Relaxed structures: BaCdPF

In BaCdPF, every Ba atom was replaced by Ca or Sr. Each began in the structure of BaCdPF, and the atoms and the lattice relaxed within its symmetry.

BaCdPF (P4/nmm), relaxed in WC (SIESTA):
{"group": "P4/nmm", "origin": 2, "cell": {"a": 4.296, "c": 9.307}, "sites": [["Ba", "2c", 0.25, 0.25, 0.8401], ["Cd", "2b", 0.25, 0.75, 0.5], ["F", "2a", 0.25, 0.75, 0], ["P", "2c", 0.25, 0.25, 0.3263]]}

CaCdPF (P4/nmm), relaxed in PBE (our DFT code):
{"group": "P4/nmm", "origin": 2, "cell": {"a": 4.138, "c": 8.823}, "sites": [["Ca", "2c", 0.25, 0.25, 0.8622], ["Cd", "2b", 0.25, 0.75, 0.5], ["F", "2a", 0.25, 0.75, 0], ["P", "2c", 0.25, 0.25, 0.3035]]}

CaCdPF (P4/nmm), relaxed in WC (SIESTA):
{"group": "P4/nmm", "origin": 2, "cell": {"a": 4.075, "c": 8.571}, "sites": [["Ca", "2c", 0.25, 0.25, 0.8611], ["Cd", "2b", 0.25, 0.75, 0.5], ["F", "2a", 0.25, 0.75, 0], ["P", "2c", 0.25, 0.25, 0.2985]]}

SrCdPF (P4/nmm), relaxed in r2SCAN (our DFT code):
{"group": "P4/nmm", "origin": 2, "cell": {"a": 4.219, "c": 9.094}, "sites": [["Cd", "2b", 0.25, 0.75, 0.5], ["F", "2a", 0.25, 0.75, 0], ["P", "2c", 0.25, 0.25, 0.3161], ["Sr", "2c", 0.25, 0.25, 0.8532]]}

SrCdPF (P4/nmm), relaxed in PBE (our DFT code):
{"group": "P4/nmm", "origin": 2, "cell": {"a": 4.249, "c": 9.169}, "sites": [["Cd", "2b", 0.25, 0.75, 0.5], ["F", "2a", 0.25, 0.75, 0], ["P", "2c", 0.25, 0.25, 0.3162], ["Sr", "2c", 0.25, 0.25, 0.8519]]}

SrCdPF (P4/nmm), relaxed in WC (SIESTA):
{"group": "P4/nmm", "origin": 2, "cell": {"a": 4.182, "c": 8.907}, "sites": [["Cd", "2b", 0.25, 0.75, 0.5], ["F", "2a", 0.25, 0.75, 0], ["P", "2c", 0.25, 0.25, 0.3117], ["Sr", "2c", 0.25, 0.25, 0.8513]]}

SrCdPF (P4/nmm), held on the lattice of BaCdPF, relaxed in r2SCAN (our DFT code):
{"group": "P4/nmm", "origin": 2, "cell": {"a": 4.347, "c": 9.527}, "sites": [["Cd", "2b", 0.25, 0.75, 0.5], ["F", "2a", 0.25, 0.75, 0], ["P", "2c", 0.25, 0.25, 0.3247], ["Sr", "2c", 0.25, 0.25, 0.8572]]}

SrCdPF (P4/nmm), held on the lattice of BaCdPF, relaxed in PBE (our DFT code):
{"group": "P4/nmm", "origin": 2, "cell": {"a": 4.37, "c": 9.589}, "sites": [["Cd", "2b", 0.25, 0.75, 0.5], ["F", "2a", 0.25, 0.75, 0], ["P", "2c", 0.25, 0.25, 0.3244], ["Sr", "2c", 0.25, 0.25, 0.8557]]}

SrCdPF (P4/nmm), held on the lattice of BaCdPF, relaxed in WC (SIESTA):
{"group": "P4/nmm", "origin": 2, "cell": {"a": 4.296, "c": 9.308}, "sites": [["Cd", "2b", 0.25, 0.75, 0.5], ["F", "2a", 0.25, 0.75, 0], ["P", "2c", 0.25, 0.25, 0.3203], ["Sr", "2c", 0.25, 0.25, 0.855]]}
